Relaxed structures: MgHfTi2O7

In MgHfTi2O7, one O atom in 21 (site 1 of 4) was replaced by F, Cl or Se. All runs used one cell of 33 atoms, in which the atoms and the lattice relaxed.

MgHfTi2O7 (C2), relaxed in HSE06:
{"group": "C2", "cell": {"a": 6.339, "b": 8.84, "c": 5.177, "beta": 100.83}, "sites": [["Hf", "2a", 0, 0.3166, 0], ["Mg", "2a", 0, 0.689, 0], ["O", "2b", 0, 0.9926, 0.5], ["O", "4c", 0.0675, 0.4987, 0.2699], ["O", "4c", 0.2196, 0.1732, 0.2016], ["O", "4c", 0.2317, 0.8298, 0.1936], ["Ti", "4c", 0.2481, 0.4992, 0.6069]]}

MgHfTi2O7 (C2), relaxed in PBEsol:
{"group": "C2", "cell": {"a": 6.341, "b": 8.816, "c": 5.172, "beta": 100.73}, "sites": [["Hf", "2a", 0, 0.3164, 0], ["Mg", "2a", 0, 0.6887, 0], ["O", "2b", 0, 0.9925, 0.5], ["O", "4c", 0.0674, 0.4991, 0.268], ["O", "4c", 0.2205, 0.1746, 0.2022], ["O", "4c", 0.2328, 0.8282, 0.1953], ["Ti", "4c", 0.2466, 0.4993, 0.6057]]}

MgHfTi2O7 (C2), relaxed in r2SCAN:
{"group": "C2", "cell": {"a": 6.358, "b": 8.822, "c": 5.18, "beta": 100.86}, "sites": [["Hf", "2a", 0, 0.3163, 0], ["Mg", "2a", 0, 0.6889, 0], ["O", "2b", 0, 0.992, 0.5], ["O", "4c", 0.0674, 0.4994, 0.268], ["O", "4c", 0.2205, 0.1747, 0.2029], ["O", "4c", 0.2328, 0.8281, 0.1951], ["Ti", "4c", 0.2473, 0.4992, 0.6054]]}

F substituting for O (site 1 of 4) in MgHfTi2O7 (C2), 1 in 21, spin-polarized, relaxed in HSE06:
33
Lattice="5.3479 0.0615 5.1289 4.1422 -4.4515 -5.1359 4.181 4.4121 -5.07" pbc="T T T"
Ti 9.546 -0.077 -8.205
O 7.843 -0.149 -7.625
Ti 6.14 -0.056 -7.1
O 10.38 -0.166 -6.478
O 6.032 -1.549 -6.086
O 6.166 1.472 -6.102
Mg 7.3 -2.803 -5.132
Hf 4.132 -1.635 -5.076
Mg 4.229 1.592 -5.068
Hf 7.338 2.794 -5.098
O 5.297 -2.925 -4.061
O 8.578 -1.525 -4.072
O 5.433 2.902 -4.124
O 8.532 1.548 -4.015
O 4.369 -0.025 -3.722
O 10.656 -0.018 -3.698
Ti 8.527 0.013 -3.046
O 6.839 -0.023 -2.496
Ti 5.112 -0.014 -1.982
O 3.017 -0.021 -1.401
O 9.351 0.038 -1.349
O 8.235 -2.773 -0.966
O 5.063 -1.529 -0.992
O 5.12 1.514 -0.967
F 8.398 2.902 -1.032
Mg 6.359 -2.695 0.067
Hf 6.246 2.801 0.103
O 7.637 1.637 0.936
O 7.608 -1.447 1.065
O 3.283 -0.004 1.295
Ti 7.521 0.102 2.013
O 5.868 0.208 2.461
Ti 4.071 0.213 3.052

F substituting for O (site 1 of 4) in MgHfTi2O7 (C2), 1 in 21, spin-polarized, relaxed in PBEsol:
33
Lattice="5.3307 0.0331 5.1348 4.1189 -4.4276 -5.1073 4.1458 4.4187 -5.0775" pbc="T T T"
Ti 9.543 -0.008 -8.161
O 7.812 -0.078 -7.594
Ti 6.109 -0.019 -7.102
O 10.361 -0.153 -6.407
O 5.985 -1.54 -6.11
O 6.098 1.524 -6.096
Mg 7.243 -2.77 -5.117
Hf 7.282 2.797 -5.084
Mg 4.209 1.612 -5.034
O 5.289 -2.872 -4.068
O 5.436 2.883 -4.06
O 8.524 -1.526 -4.037
O 8.488 1.573 -3.997
O 4.311 -0.027 -3.721
O 10.596 -0.012 -3.689
Ti 8.492 0.027 -3.02
O 6.787 -0.006 -2.503
Ti 5.064 -0.027 -1.977
O 2.977 -0.029 -1.379
O 9.286 0.051 -1.314
O 8.193 -2.741 -1.05
O 5.032 -1.559 -1.005
O 5.075 1.51 -0.962
F 8.367 2.93 -0.982
Hf 9.447 -1.579 0.046
Mg 6.301 -2.742 0.062
Hf 6.206 2.773 0.12
O 7.572 1.589 0.958
O 7.569 -1.514 1.063
O 3.32 0.021 1.306
Ti 7.498 0.031 2.022
O 5.797 0.105 2.517
Ti 4.055 0.176 3.052

F substituting for O (site 1 of 4) in MgHfTi2O7 (C2), 1 in 21, spin-polarized, relaxed in r2SCAN:
33
Lattice="5.3481 0.0457 5.1361 4.1391 -4.4373 -5.1263 4.1694 4.4107 -5.0783" pbc="T T T"
Ti 9.577 -0.039 -8.183
O 7.849 -0.109 -7.612
Ti 6.144 -0.037 -7.115
O 10.395 -0.161 -6.433
O 6.016 -1.551 -6.113
O 6.137 1.502 -6.107
Mg 7.283 -2.785 -5.134
Hf 4.133 -1.624 -5.089
Mg 4.224 1.605 -5.055
Hf 7.321 2.787 -5.095
O 5.311 -2.886 -4.069
O 8.565 -1.534 -4.051
O 5.45 2.88 -4.085
O 8.532 1.562 -4.009
O 4.344 -0.026 -3.729
O 10.646 -0.017 -3.699
Ti 8.524 0.018 -3.03
O 6.821 -0.01 -2.504
Ti 5.093 -0.022 -1.986
O 2.997 -0.026 -1.387
O 9.329 0.048 -1.326
O 8.226 -2.745 -1.028
O 5.054 -1.555 -1.009
O 5.098 1.513 -0.966
F 8.403 2.911 -1.011
Mg 6.334 -2.726 0.062
Hf 6.233 2.777 0.117
O 7.617 1.609 0.948
O 7.6 -1.496 1.065
O 3.314 0.01 1.296
Ti 7.517 0.055 2.022
O 5.831 0.148 2.497
Ti 4.067 0.196 3.051

Cl substituting for O (site 1 of 4) in MgHfTi2O7 (C2), 1 in 21, spin-polarized, relaxed in HSE06:
33
Lattice="5.3688 0.0611 5.1573 4.1695 -4.4903 -5.176 4.1845 4.4016 -5.0859" pbc="T T T"
Ti 9.472 -0.228 -8.149
O 7.825 -0.591 -7.5
Ti 6.135 -0.207 -7.033
O 10.38 -0.127 -6.477
O 6.265 1.374 -6.126
O 5.994 -1.653 -5.902
Mg 7.475 -2.824 -5.312
Hf 7.357 2.788 -5.123
Hf 4.075 -1.702 -5.008
Mg 4.398 1.467 -5.011
O 8.556 1.416 -4.167
O 8.648 -1.591 -4.086
O 5.527 2.804 -4.078
O 4.94 -3.077 -3.864
O 4.393 -0.073 -3.708
O 10.728 -0.089 -3.652
Ti 8.595 -0.044 -3.075
O 6.897 -0.1 -2.528
Ti 8.24 -3.927 -2.329
Ti 5.186 -0.018 -1.989
Cl 8.547 2.756 -1.538
O 9.429 -0.083 -1.353
O 3.014 -0.015 -1.447
O 5.215 1.519 -0.974
O 8.169 -2.751 -0.908
O 5.093 -1.469 -0.946
Mg 6.342 -2.714 0.074
Hf 6.327 2.829 0.125
O 7.819 1.708 0.886
O 7.523 -1.352 1.098
O 3.214 0.112 1.2
Ti 7.549 0.212 2
O 5.901 0.646 2.342

Cl substituting for O (site 1 of 4) in MgHfTi2O7 (C2), 1 in 21, spin-polarized, relaxed in PBEsol:
33
Lattice="5.3413 0.0109 5.1778 4.112 -4.4823 -5.1152 4.1149 4.4667 -5.0992" pbc="T T T"
Ti 9.481 -0.047 -8.147
O 7.763 -0.192 -7.573
Ti 6.059 -0.083 -7.073
O 10.315 -0.117 -6.4
O 6.094 1.483 -6.089
O 5.965 -1.576 -6.025
Mg 7.231 -2.828 -5.128
Hf 7.257 2.799 -5.105
Hf 4.072 -1.645 -5.041
Mg 4.307 1.531 -4.934
O 8.439 1.43 -4.16
O 5.193 -2.966 -4.028
O 8.52 -1.602 -3.982
O 5.459 2.873 -4.021
O 4.302 -0.052 -3.683
O 10.583 -0.048 -3.647
Ti 8.485 -0.022 -3.019
O 6.777 -0.035 -2.497
Ti 5.068 -0.012 -1.931
Cl 8.39 2.649 -1.501
O 2.953 -0.05 -1.386
O 9.3 -0.078 -1.29
O 8.114 -2.744 -0.92
O 5.051 -1.514 -0.933
O 5.078 1.531 -0.929
Mg 6.278 -2.779 0.113
Hf 6.222 2.816 0.139
O 7.653 1.678 0.983
O 7.495 -1.454 1.141
O 3.293 0.038 1.268
Ti 7.497 0.108 2.059
O 5.804 0.423 2.499
Ti 4.036 0.397 2.958

Cl substituting for O (site 1 of 4) in MgHfTi2O7 (C2), 1 in 21, spin-polarized, relaxed in r2SCAN:
33
Lattice="5.3715 0.0336 5.1834 4.14 -4.4922 -5.1452 4.1434 4.4329 -5.0905" pbc="T T T"
Ti 9.508 -0.128 -8.155
O 7.794 -0.295 -7.593
Ti 6.09 -0.128 -7.077
O 10.348 -0.132 -6.427
O 6.148 1.437 -6.103
O 5.998 -1.605 -6.007
Mg 7.298 -2.853 -5.169
Hf 7.307 2.768 -5.106
Hf 4.087 -1.675 -5.027
Mg 4.336 1.504 -4.968
O 8.491 1.39 -4.171
O 5.197 -2.998 -3.999
O 8.576 -1.637 -3.986
O 5.486 2.829 -4.03
O 4.346 -0.062 -3.693
O 10.644 -0.073 -3.649
Ti 8.532 -0.051 -3.024
O 6.829 -0.06 -2.486
Ti 5.111 -0.011 -1.945
Cl 8.481 2.685 -1.518
O 2.976 -0.041 -1.398
O 9.364 -0.094 -1.297
O 8.168 -2.77 -0.872
O 5.076 -1.506 -0.935
O 5.117 1.533 -0.934
Mg 6.321 -2.76 0.107
Hf 6.265 2.809 0.147
O 7.74 1.699 0.951
O 7.532 -1.425 1.144
O 3.284 0.031 1.251
Ti 7.54 0.151 2.054
O 5.87 0.532 2.447
Ti 4.074 0.477 2.921

Se substituting for O (site 1 of 4) in MgHfTi2O7 (C2), 1 in 21, relaxed in r2SCAN:
33
Lattice="5.375 -0.0311 5.1211 4.1974 -4.4595 -5.0836 4.1822 4.4889 -5.1215" pbc="T T T"
Ti 9.458 -0.107 -8.069
O 7.851 -0.576 -7.405
Ti 6.142 -0.143 -6.974
O 10.398 0.02 -6.429
O 6.292 1.463 -6.112
O 6.02 -1.613 -5.806
Mg 7.544 -2.735 -5.24
Hf 7.383 2.847 -5.102
Mg 4.406 1.549 -4.956
O 8.551 1.346 -4.348
O 8.737 -1.541 -4.071
O 5.585 2.867 -4.041
O 4.856 -3.058 -3.784
O 4.352 -0.023 -3.684
O 10.802 -0.02 -3.645
Ti 8.627 0.005 -3.091
O 6.902 -0.148 -2.579
Ti 5.221 -0.012 -1.975
Se 8.515 2.649 -1.682
O 2.994 -0.033 -1.409
O 9.475 -0.164 -1.348
O 8.167 -2.763 -0.969
O 5.242 1.544 -1.013
O 5.122 -1.419 -0.857
Hf 6.41 2.865 0.036
Mg 6.336 -2.783 0.056
Hf 9.47 -1.698 0.138
O 7.78 1.675 0.964
O 7.516 -1.403 1.087
O 3.212 0.223 1.225
Ti 7.59 0.135 2.006
O 5.856 0.596 2.378
Ti 4.139 0.427 2.816
